Relaxed structures: TiCoNi2Al2

A uniaxial stress strained TiCoNi2Al2 along [010]. Positive strain is tensile. Indices refer to the conventional cell of the ordered crystal (Amm2). The atoms and the rest of the lattice relaxed, so that the only stress is the imposed one.

TiCoNi2Al2 (Amm2), relaxed in r2SCAN (VASP):
{"group": "Amm2", "cell": {"a": 4.058, "b": 4.049, "c": 9.006}, "sites": [["Al", "2b", 0.5, 0, 0.3594], ["Al", "2b", 0.5, 0, 0.6643], ["Co", "2a", 0, 0, 0.8138], ["Ni", "2a", 0, 0, 0.5017], ["Ni", "2b", 0.5, 0, 0.0011], ["Ti", "2a", 0, 0, 0.1597]]}

TiCoNi2Al2 (Amm2), relaxed in PBEsol (Quantum ESPRESSO):
{"group": "Amm2", "cell": {"a": 4.045, "b": 4.038, "c": 8.984}, "sites": [["Al", "2b", 0.5, 0, 0.3585], ["Al", "2b", 0.5, 0, 0.664], ["Co", "2a", 0, 0, 0.8145], ["Ni", "2a", 0, 0, 0.5018], ["Ni", "2b", 0.5, 0, 0.0015], ["Ti", "2a", 0, 0, 0.1598]]}

TiCoNi2Al2 (Amm2), -1.6% uniaxial strain along [010], relaxed in r2SCAN (VASP):
{"group": "Amm2", "cell": {"a": 4.049, "b": 3.984, "c": 9.127}, "sites": [["Al", "2b", 0.5, 0, 0.3594], ["Al", "2b", 0.5, 0, 0.6631], ["Co", "2a", 0, 0, 0.8135], ["Ni", "2a", 0, 0, 0.5017], ["Ni", "2b", 0.5, 0, 0.0016], ["Ti", "2a", 0, 0, 0.1607]]}

TiCoNi2Al2 (Amm2), -1.6% uniaxial strain along [010], relaxed in PBEsol (Quantum ESPRESSO):
{"group": "Amm2", "cell": {"a": 4.032, "b": 3.974, "c": 9.112}, "sites": [["Al", "2b", 0.5, 0, 0.3586], ["Al", "2b", 0.5, 0, 0.6628], ["Co", "2a", 0, 0, 0.8142], ["Ni", "2a", 0, 0, 0.5018], ["Ni", "2b", 0.5, 0, 0.0018], ["Ti", "2a", 0, 0, 0.1608]]}

TiCoNi2Al2 (Amm2), -0.8% uniaxial strain along [010], relaxed in r2SCAN (VASP):
{"group": "Amm2", "cell": {"a": 4.054, "b": 4.017, "c": 9.064}, "sites": [["Al", "2b", 0.5, 0, 0.3594], ["Al", "2b", 0.5, 0, 0.6637], ["Co", "2a", 0, 0, 0.8137], ["Ni", "2a", 0, 0, 0.5017], ["Ni", "2b", 0.5, 0, 0.0014], ["Ti", "2a", 0, 0, 0.1602]]}

TiCoNi2Al2 (Amm2), -0.8% uniaxial strain along [010], relaxed in PBEsol (Quantum ESPRESSO):
{"group": "Amm2", "cell": {"a": 4.039, "b": 4.006, "c": 9.049}, "sites": [["Al", "2b", 0.5, 0, 0.3586], ["Al", "2b", 0.5, 0, 0.6634], ["Co", "2a", 0, 0, 0.8143], ["Ni", "2a", 0, 0, 0.5018], ["Ni", "2b", 0.5, 0, 0.0016], ["Ti", "2a", 0, 0, 0.1604]]}

TiCoNi2Al2 (Amm2), +0.8% uniaxial strain along [010], relaxed in r2SCAN (VASP):
{"group": "Amm2", "cell": {"a": 4.064, "b": 4.082, "c": 8.946}, "sites": [["Al", "2b", 0.5, 0, 0.3351], ["Al", "2b", 0.5, 0, 0.6407], ["Co", "2a", 0, 0, 0.1859], ["Ni", "2a", 0, 0, 0.4984], ["Ni", "2b", 0.5, 0, 0.9991], ["Ti", "2a", 0, 0, 0.8408]]}

TiCoNi2Al2 (Amm2), +0.8% uniaxial strain along [010], relaxed in PBEsol (Quantum ESPRESSO):
{"group": "Amm2", "cell": {"a": 4.051, "b": 4.07, "c": 8.921}, "sites": [["Al", "2b", 0.5, 0, 0.3354], ["Al", "2b", 0.5, 0, 0.6415], ["Co", "2a", 0, 0, 0.1852], ["Ni", "2a", 0, 0, 0.4983], ["Ni", "2b", 0.5, 0, 0.9988], ["Ti", "2a", 0, 0, 0.8407]]}

TiCoNi2Al2 (Amm2), +1.6% uniaxial strain along [010], relaxed in r2SCAN (VASP):
{"group": "Amm2", "cell": {"a": 4.069, "b": 4.114, "c": 8.89}, "sites": [["Al", "2b", 0.5, 0, 0.3345], ["Al", "2b", 0.5, 0, 0.6408], ["Co", "2a", 0, 0, 0.1857], ["Ni", "2a", 0, 0, 0.4984], ["Ni", "2b", 0.5, 0, 0.9993], ["Ti", "2a", 0, 0, 0.8414]]}

TiCoNi2Al2 (Amm2), +1.6% uniaxial strain along [010], relaxed in PBEsol (Quantum ESPRESSO):
{"group": "Amm2", "cell": {"a": 4.057, "b": 4.103, "c": 8.861}, "sites": [["Al", "2b", 0.5, 0, 0.3347], ["Al", "2b", 0.5, 0, 0.6417], ["Co", "2a", 0, 0, 0.1849], ["Ni", "2a", 0, 0, 0.4984], ["Ni", "2b", 0.5, 0, 0.999], ["Ti", "2a", 0, 0, 0.8413]]}

TiCoNi2Al2 (Amm2), +1.6% uniaxial strain along [010], other dimensions held, relaxed in r2SCAN (VASP):
{"group": "Amm2", "cell": {"a": 4.059, "b": 4.114, "c": 9.004}, "sites": [["Al", "2b", 0.5, 0, 0.3352], ["Al", "2b", 0.5, 0, 0.6402], ["Co", "2a", 0, 0, 0.1865], ["Ni", "2a", 0, 0, 0.4977], ["Ni", "2b", 0.5, 0, 0.9994], ["Ti", "2a", 0, 0, 0.8409]]}

TiCoNi2Al2 (Amm2), +1.6% uniaxial strain along [010], other dimensions held, relaxed in PBEsol (Quantum ESPRESSO):
{"group": "Amm2", "cell": {"a": 4.045, "b": 4.103, "c": 8.984}, "sites": [["Al", "2b", 0.5, 0, 0.3356], ["Al", "2b", 0.5, 0, 0.6411], ["Co", "2a", 0, 0, 0.1859], ["Ni", "2a", 0, 0, 0.4977], ["Ni", "2b", 0.5, 0, 0.9991], ["Ti", "2a", 0, 0, 0.8408]]}
